Relaxed structures: WAlO4

Biaxial strain was applied to WAlO4 in the (001) plane. Positive strain is tensile. The atoms and the rest of the lattice relaxed, so that the only stress is the imposed one.

WAlO4 (Cmmm), relaxed in r2SCAN-L (VASP):
{"group": "Cmmm", "cell": {"a": 6.352, "b": 6.653, "c": 2.836}, "sites": [["Al", "2a", 0, 0, 0], ["O", "4h", 0.1981, 0, 0.5], ["O", "4i", 0, 0.2842, 0], ["W", "2c", 0, 0.5, 0.5]]}

WAlO4 (Cmmm), -0.75% biaxial strain in the (001) plane, relaxed in r2SCAN (our DFT code):
{"group": "Cmmm", "cell": {"a": 6.285, "b": 6.586, "c": 2.842}, "sites": [["Al", "2a", 0, 0, 0], ["O", "4h", 0.1985, 0, 0.5], ["O", "4i", 0, 0.2853, 0], ["W", "2c", 0, 0.5, 0.5]]}

WAlO4 (Cmmm), -0.75% biaxial strain in the (001) plane, relaxed in PBEsol (our DFT code):
{"group": "Cmmm", "cell": {"a": 6.3, "b": 6.599, "c": 2.832}, "sites": [["Al", "2a", 0, 0, 0], ["O", "4h", 0.1987, 0, 0.5], ["O", "4i", 0, 0.2856, 0], ["W", "2c", 0, 0.5, 0.5]]}

WAlO4 (Cmmm), -0.75% biaxial strain in the (001) plane, relaxed in r2SCAN-L (VASP):
{"group": "Cmmm", "cell": {"a": 6.304, "b": 6.604, "c": 2.851}, "sites": [["Al", "2a", 0, 0, 0], ["O", "4h", 0.1974, 0, 0.5], ["O", "4i", 0, 0.2841, 0], ["W", "2c", 0, 0.5, 0.5]]}

WAlO4 (Cmmm), -0.75% biaxial strain in the (001) plane, relaxed in HSE06 (our DFT code):
{"group": "Cmmm", "cell": {"a": 6.273, "b": 6.58, "c": 2.833}, "sites": [["Al", "2a", 0, 0, 0], ["O", "4h", 0.1989, 0, 0.5], ["O", "4i", 0, 0.2863, 0], ["W", "2c", 0, 0.5, 0.5]]}

WAlO4 (Cmmm), +0.75% biaxial strain in the (001) plane, relaxed in r2SCAN (our DFT code):
{"group": "Cmmm", "cell": {"a": 6.38, "b": 6.685, "c": 2.814}, "sites": [["Al", "2a", 0, 0, 0], ["O", "4h", 0.1998, 0, 0.5], ["O", "4i", 0, 0.2858, 0], ["W", "2c", 0, 0.5, 0.5]]}

WAlO4 (Cmmm), +0.75% biaxial strain in the (001) plane, relaxed in PBEsol (our DFT code):
{"group": "Cmmm", "cell": {"a": 6.395, "b": 6.698, "c": 2.805}, "sites": [["Al", "2a", 0, 0, 0], ["O", "4h", 0.2, 0, 0.5], ["O", "4i", 0, 0.2862, 0], ["W", "2c", 0, 0.5, 0.5]]}

WAlO4 (Cmmm), +0.75% biaxial strain in the (001) plane, relaxed in r2SCAN-L (VASP):
{"group": "Cmmm", "cell": {"a": 6.399, "b": 6.703, "c": 2.822}, "sites": [["Al", "2a", 0, 0, 0], ["O", "4h", 0.1987, 0, 0.5], ["O", "4i", 0, 0.2845, 0], ["W", "2c", 0, 0.5, 0.5]]}

WAlO4 (Cmmm), +0.75% biaxial strain in the (001) plane, relaxed in HSE06 (our DFT code):
{"group": "Cmmm", "cell": {"a": 6.367, "b": 6.679, "c": 2.807}, "sites": [["Al", "2a", 0, 0, 0], ["O", "4h", 0.2003, 0, 0.5], ["O", "4i", 0, 0.287, 0], ["W", "2c", 0, 0.5, 0.5]]}

WAlO4 (Cmmm), +1.5% biaxial strain in the (001) plane, relaxed in r2SCAN (our DFT code):
{"group": "Cmmm", "cell": {"a": 6.428, "b": 6.735, "c": 2.802}, "sites": [["Al", "2a", 0, 0, 0], ["O", "4h", 0.2003, 0, 0.5], ["O", "4i", 0, 0.2863, 0], ["W", "2c", 0, 0.5, 0.5]]}

WAlO4 (Cmmm), +1.5% biaxial strain in the (001) plane, relaxed in PBEsol (our DFT code):
{"group": "Cmmm", "cell": {"a": 6.442, "b": 6.748, "c": 2.793}, "sites": [["Al", "2a", 0, 0, 0], ["O", "4h", 0.2006, 0, 0.5], ["O", "4i", 0, 0.2867, 0], ["W", "2c", 0, 0.5, 0.5]]}

WAlO4 (Cmmm), +1.5% biaxial strain in the (001) plane, relaxed in r2SCAN-L (VASP):
{"group": "Cmmm", "cell": {"a": 6.447, "b": 6.753, "c": 2.81}, "sites": [["Al", "2a", 0, 0, 0], ["O", "4h", 0.1993, 0, 0.5], ["O", "4i", 0, 0.2849, 0], ["W", "2c", 0, 0.5, 0.5]]}

WAlO4 (Cmmm), +1.5% biaxial strain in the (001) plane, relaxed in HSE06 (our DFT code):
{"group": "Cmmm", "cell": {"a": 6.415, "b": 6.729, "c": 2.795}, "sites": [["Al", "2a", 0, 0, 0], ["O", "4h", 0.2008, 0, 0.5], ["O", "4i", 0, 0.2876, 0], ["W", "2c", 0, 0.5, 0.5]]}

WAlO4 (Cmmm), +1.5% biaxial strain in the (001) plane, other dimensions held, relaxed in r2SCAN (our DFT code):
{"group": "Cmmm", "cell": {"a": 6.428, "b": 6.735, "c": 2.827}, "sites": [["Al", "2a", 0, 0, 0], ["O", "4h", 0.2002, 0, 0.5], ["O", "4i", 0, 0.287, 0], ["W", "2c", 0, 0.5, 0.5]]}

WAlO4 (Cmmm), +1.5% biaxial strain in the (001) plane, other dimensions held, relaxed in PBEsol (our DFT code):
{"group": "Cmmm", "cell": {"a": 6.442, "b": 6.748, "c": 2.818}, "sites": [["Al", "2a", 0, 0, 0], ["O", "4h", 0.2004, 0, 0.5], ["O", "4i", 0, 0.2875, 0], ["W", "2c", 0, 0.5, 0.5]]}

WAlO4 (Cmmm), +1.5% biaxial strain in the (001) plane, other dimensions held, relaxed in r2SCAN-L (VASP):
{"group": "Cmmm", "cell": {"a": 6.447, "b": 6.753, "c": 2.836}, "sites": [["Al", "2a", 0, 0, 0], ["O", "4h", 0.1991, 0, 0.5], ["O", "4i", 0, 0.2856, 0], ["W", "2c", 0, 0.5, 0.5]]}

WAlO4 (Cmmm), +1.5% biaxial strain in the (001) plane, other dimensions held, relaxed in HSE06 (our DFT code):
{"group": "Cmmm", "cell": {"a": 6.415, "b": 6.729, "c": 2.82}, "sites": [["Al", "2a", 0, 0, 0], ["O", "4h", 0.2006, 0, 0.5], ["O", "4i", 0, 0.2883, 0], ["W", "2c", 0, 0.5, 0.5]]}
